Computed properties of CoCuSb (F-43m)

This crystal was derived from CoNiAs (P-62m) by relaxing it anew from a structure of space group F-43m, then replacing Ni by Cu, then replacing As by Sb.

Method
We optimised the atoms and lattice with plane-wave r2SCAN in VASP, keeping the symmetry. For comparison we relaxed it with PBEsol (VASP), the machine-learned potential PET-OMat-S and optPBE-vdW (VASP).

Computing times, on virtual CPUs of a shared Intel Xeon server
Method | k-points | One run
r2SCAN (VASP) | 13×13×13 | not given
PBEsol (VASP) | 13×13×13 | not given
optPBE-vdW (VASP) | 13×13×13 | not given
r2SCAN+rVV10 (VASP) | 13×13×13 | not given
RPA@PBEsol (VASP) | n/a | not given
PET-OMat-S | n/a | under 1 s on 1 CPU
PBEsol+DMFT (w2dynamics) | 18×18×18 | 3.9 min on 8 CPUs
One run is the wall time to compute the 3-atom cell from scratch, at fixed geometry with those k-points, plus any analysis of its bands, orbitals and charges, which differs between methods. The RPA's time for a cell covers about twenty starts of its program, on the primitive cell and several k-meshes, which count as one run. DMFT's k-points and times are for primitive cells, which can have fewer atoms, and one run covers its bands and all the iterations of its loop.

A machine-learned potential finds that this structure, once disturbed, distorts and gains at least 135 meV per atom. The properties listed below are for a state with no moment on Co. The Fermi velocity is from interpolated bands, which at times puts it 10 to 20% too low. optPBE-vdW is a nonlocal van der Waals functional whose exchange was fitted to molecular dimers. The density of states is a broadened average over interpolated bands, and can be 20% or more from the value at the Fermi level itself.

Structure
Cubic, F-43m (No. 216), with a = 5.847 Å
Co 4a (0, 0, 0)
Cu 4b (0, 0, 1/2)
Sb 4c (1/4, 1/4, 1/4)

Properties
Formation energy (eV/atom): r2SCAN gives 0.352, PBEsol gives 0.272, PET-OMat-S gives 0.272, optPBE-vdW gives 0.295
Volume per atom (Å³): r2SCAN gives 16.66, PBEsol gives 16.38, PET-OMat-S gives 17.18, optPBE-vdW gives 17.45
Density of states at E_F (states/eV per atom): r2SCAN gives 0.88, PBEsol gives 0.89, optPBE-vdW gives 0.97
Highest phonon at Γ (cm⁻¹): PBEsol gives 232, PET-OMat-S gives 219, optPBE-vdW gives 212
Mean Fermi velocity (10⁵ m/s): r2SCAN gives 4.6, PBEsol gives 4.5, optPBE-vdW gives 4.2

It has no band gap in r2SCAN, and the states at the Fermi level are mainly Co d. The hybrid HSE06 in the program VASP has no result, as it failed a test of convergence. Dynamical mean-field theory (PBEsol+DMFT in w2dynamics; U = 7.3 eV and J = 0.88 eV on Co d; a static U of 2 eV on Sb p) describes the paramagnet at 600 K. Such results depend on U and J, and some true Mott insulators stay metals. The paramagnet is a Fermi liquid. It has a mass enhancement of 1.7 and no large unscreened d moment.

Stability
At 0 K, r2SCAN finds almost no stiffness against one strain. In r2SCAN it is unstable against its elements. The RPA's numerical error is about 5 meV per atom in a crystal with a clear gap and 15 in one without (40 in a magnetic metal), or at times three times that, so it doesn't resolve smaller differences. Its formation energies count from magnetic elements whose own energies can be 0.1 to 0.2 eV per atom off. In RPA@PBEsol (VASP), at the r2SCAN geometry and so with some strain energy, this crystal's formation energy from the elements is 0.259 eV/atom.